Relaxed structures: PbSi4Ge5

One point defect at a time was put into PbSi4Ge5: Pb-on-Ge antisite (next to 4 Si); O interstitial. The perfect cell has 30 atoms. Its lattice was held, and the atoms relaxed.

PbSi4Ge5 (I-4), relaxed in PBEsol (VASP):
{"group": "I-4", "cell": {"a": 8.96, "c": 5.682}, "sites": [["Ge", "2b", 0, 0, 0.5], ["Ge", "8g", 0.1089, 0.7158, 0.0286], ["Pb", "2d", 0, 0.5, 0.75], ["Si", "8g", 0.1006, 0.1937, 0.2486]]}

A neutral Pb-on-Ge antisite (next to 4 Si) in PbSi4Ge5 (I-4), 30-atom cell, relaxed in PBEsol (VASP):
{"group": "I-4", "cell": {"a": 8.96, "c": 17.045}, "sites": [["Ge", "4e", 0, 0, 0.3338], ["Ge", "8g", 0.101, 0.7156, 0.5096], ["Ge", "8g", 0.1112, 0.7139, 0.8418], ["Ge", "8g", 0.113, 0.7124, 0.178], ["Pb", "2a", 0, 0, 0], ["Pb", "2d", 0, 0.5, 0.75], ["Pb", "4f", 0, 0.5, 0.0843], ["Si", "8g", 0.0968, 0.1919, 0.2482], ["Si", "8g", 0.105, 0.1912, 0.5824], ["Si", "8g", 0.1073, 0.2099, 0.9105]]}

A neutral O interstitial in PbSi4Ge5 (I-4), 30-atom cell, relaxed in PBEsol (VASP):
31
Lattice="-8.9599 0 0 0 0 -8.9599 4.4799 -8.5226 -4.4799" pbc="T T T"
Si -3.607 -7.157 -11.75
Ge 1.008 -5.464 -11.478
Ge 3.521 -8.397 -10.869
Si -0.986 -4.361 -10.717
Ge -2.619 -5.884 -10.009
O 0.676 -2.161 -9.992
Si 1.777 -7.074 -9.877
Ge 0.053 -8.488 -8.97
Pb -4.47 -4.244 -8.962
Ge -0.307 -3.098 -8.793
Si -1.643 -6.974 -8.144
Ge 2.566 -5.835 -7.984
Si -1.814 -1.415 -8
Ge -6.366 -0.143 -7.979
Ge -3.369 -8.164 -7.086
Si 0.952 -4.28 -7.135
Ge -3.548 -2.685 -6.99
Ge -0.947 -5.509 -6.376
Si 3.654 -7.054 -6.217
Si -5.377 -1.401 -6.191
Si -2.704 -4.219 -5.352
Ge -6.996 -2.958 -5.412
Pb 0.076 -7.087 -4.457
Ge -4.457 -5.636 -4.461
Pb 0.092 -1.35 -4.41
Si -6.171 -4.192 -3.542
Ge -1.825 -2.959 -3.513
Si -3.445 -1.379 -2.781
Ge -5.285 -2.61 -1.966
Si -6.965 -1.199 -1.067
Ge -2.455 -0.138 -0.978
